FeNi4Al3 (Cmmm)

This crystal was modelled from Fe5Al3 (Cmmm) by replacing 80% of the Fe by Ni in an ordered pattern.

VASP relaxed the cell in PBEsol, with PBE PAW potentials (Al, Fe, Ni), a 450 eV cutoff, Gaussian smearing of 0.1 eV. That geometry also served for the hybrid HSE06 (our DFT code).

Computing times, on virtual CPUs of a shared AMD EPYC server
Method | k-points | One run
PBEsol (VASP) | 8×8×9 | not given
r2SCAN (our DFT code) | 8×8×9 | 73 s on 1 CPU
MS-PBEl (VASP) | 8×8×9 | not given
HSE06 (our DFT code) | 7×7×7 | 64 s on 8 CPUs
HISS (our DFT code) | 7×7×7 | 79 s on 8 CPUs
PBEsol+DMFT (w2dynamics) | 8×8×8 | not given
One run is the wall time to compute the 8-atom cell from scratch, at fixed geometry with those k-points, plus any analysis of its bands, orbitals and charges, which differs between methods. DMFT's k-points and times are for primitive cells, which can have fewer atoms, and one run covers its bands and all the iterations of its loop.

The anisotropy is the energy with the spins across an axis, as a mean over such directions, less that with them along it. Here that axis is the orthorhombic axis of 8.01 Å. It is the spin-orbit part alone, with no dipolar or shape energy, for a perfectly ordered crystal at 0 K, from the magnetic force theorem on a finer k-mesh than the one listed (in the first method, 14×14×16). In tests on 17 metals, PBEsol gave the measured sign for 16, but came within a factor of two for only 10. HSE06 tends to make a metal's bands too wide and its moments too large, so a GGA is often nearer to measurement. Bulk FeNi4Al3 was computed with parallel spins. At its relaxed geometry under PBEsol, one antiparallel start ends about 25 meV per magnetic atom lower, so the moment, gap and stability given are not the ground state's.

The crystal is orthorhombic (Cmmm). Its primitive cell in extended XYZ format, in Å:
8
Lattice="0 -4.0037 -2.8783 0 4.0037 -2.8783 4.0012 0 0" pbc="T T T"
Al 0 0 -2.878
Al 2.001 -2.046 -2.878
Al 2.001 2.046 -2.878
Fe 0 0 0
Ni 0 2.002 -1.439
Ni 0 -2.002 -1.439
Ni 2.001 0 -1.448
Ni 2.001 0 -4.308

Formation energy (eV/atom): PBEsol gives −0.495
Spin moment per atom (μB): PBEsol gives 0.37, HSE06 gives 0.59
Volume per atom (Å³): PBEsol gives 11.53
Magnetocrystalline anisotropy (positive for an easy axis), in meV/atom: PBEsol gives −0.042

It has no band gap in PBEsol, and the states at the Fermi level are mainly Ni d and Fe d. It has none in HSE06 or HISS either. The force field EAM disagrees on the volume per atom, giving 12.78 Å³. LDA in our DFT code has no result, as it relaxes the crystal to another structure. Dynamical mean-field theory (PBEsol+DMFT in w2dynamics; U = 6.6 eV and J = 0.82 eV on Fe d; U = 8.5 eV and J = 0.93 eV on Ni d) describes the paramagnet at 600 K. Such results depend on U and J. The paramagnet is a metal whose carriers scatter strongly off the large moments of Fe, so no mass enhancement is given. It has unscreened d moments of up to 2.3 μB.

At 0 K, PBEsol in our DFT code finds no imaginary vibration at the zone centre.